Trigonal La2ScIn9 from first principles

The starting structure is that of LaIn3 (Pm-3m), with 1/3 of the La replaced by Sc in one ordered arrangement.

Method
We optimised the atoms and lattice with plane-wave PBEsol in VASP, keeping the symmetry. For comparison we relaxed it with the machine-learned potential SevenNet-l3i5.

Computing times, on virtual CPUs of a shared server
Method | k-points | One run
PBEsol (VASP) | 6×6×4 | 2.7 min on 4 CPUs
SevenNet-l3i5 | n/a | under 1 s on 1 CPU
One run is the wall time to compute the 12-atom cell from scratch, at fixed geometry with those k-points, plus any analysis of its bands, orbitals and charges, which differs between methods.

The density of states is a broadened average over interpolated bands, and can be 20% or more from the value at the Fermi level itself.

Properties
Property | Method and value
Formation energy (eV/atom) | PBEsol gives −0.461, SevenNet-l3i5 gives −0.443
Volume per atom (Å³) | PBEsol gives 24.81, SevenNet-l3i5 gives 26.18
Bulk modulus (GPa) | SevenNet-l3i5 gives 48
Density of states within 0.4 eV of E_F (states/eV per atom) | PBEsol gives 0.48

It has no band gap in PBEsol.

Stability
At 0 K, SevenNet-l3i5 finds no imaginary vibration in a supercell of 48 atoms.

Structure
Trigonal, P-3m1 (No. 164), with a = 6.552 Å, c = 8.009 Å
Sc 1b (0, 0, 1/2)
In 6i (0.3266, 0.1633, 0.179), 3f (0, 1/2, 1/2)
La 2d (1/3, 2/3, 0.157)